Computed properties of BaPbZn2Sb2F2 (P4mm)

This crystal was derived from EuZnSbF (P4/nmm) by replacing Eu by Pb, then making a 1 + 1 superlattice of Pb and Ba (100) planes.

The geometry is from r2SCAN (VASP, 520 eV cutoff) under symmetry constraints. Single-point runs followed with the hybrid HSE06 (VASP). Values from PBEsol (GPAW) and the machine-learned potential PET-MAD-S 1.6 follow a separate relaxation.

Computing times, on virtual CPUs of a shared Intel Xeon server
Method | k-points | One run
r2SCAN (VASP) | 7×7×3 | not given
r2SCAN (GPAW) | 7×7×3 | 7.4 min on 6 CPUs
PBEsol (GPAW) | 7×7×3 | 2 min on 2 CPUs
HSE06 (VASP) | 8×8×4 | not given
PET-MAD-S 1.6 | n/a | under 1 s on 1 CPU
One run is the wall time to compute the 8-atom cell from scratch, at fixed geometry with those k-points, plus any analysis of its bands, orbitals and charges, which differs between methods. HSE06 (VASP) takes its exact exchange from every second k-point along each axis.

A machine-learned potential finds that this structure, once disturbed, distorts and gains at least 10 meV per atom. The HSE06 k-mesh misses a band edge, which was reached by a step of 0.09 eV along the r2SCAN bands. Spin-orbit coupling is left out of the properties listed below, though the crystal holds Pb and Sb.

The crystal is tetragonal, P4mm (No. 99), with a = 4.348 Å, c = 9.807 Å. Its sites are F 2c (0, 1/2, 0.506); Zn 2c (0, 1/2, 0.992); Sb 1a (0, 0, 0.814), 1b (1/2, 1/2, 0.157); Ba 1a (0, 0, 0.366); Pb 1b (1/2, 1/2, 0.665). Ba has 4 F at 2.57 Å; Zn has 4 Sb at 2.71 to 2.79 Å; Pb has 4 F at 2.67 Å.

At 0 K, PET-MAD-S 1.6 finds it unstable, with imaginary vibration at the zone centre (down to 38i cm⁻¹).

Property | r2SCAN | HSE06 | PBEsol | PET-MAD-S 1.6
Band gap (eV) | 0.26 | 0.66 | 0.00 | n/a
Formation energy (eV/atom) | −1.483 | n/a | −1.297 | −1.497
Volume per atom (Å³) | 23.17 | n/a | 22.39 | 23.12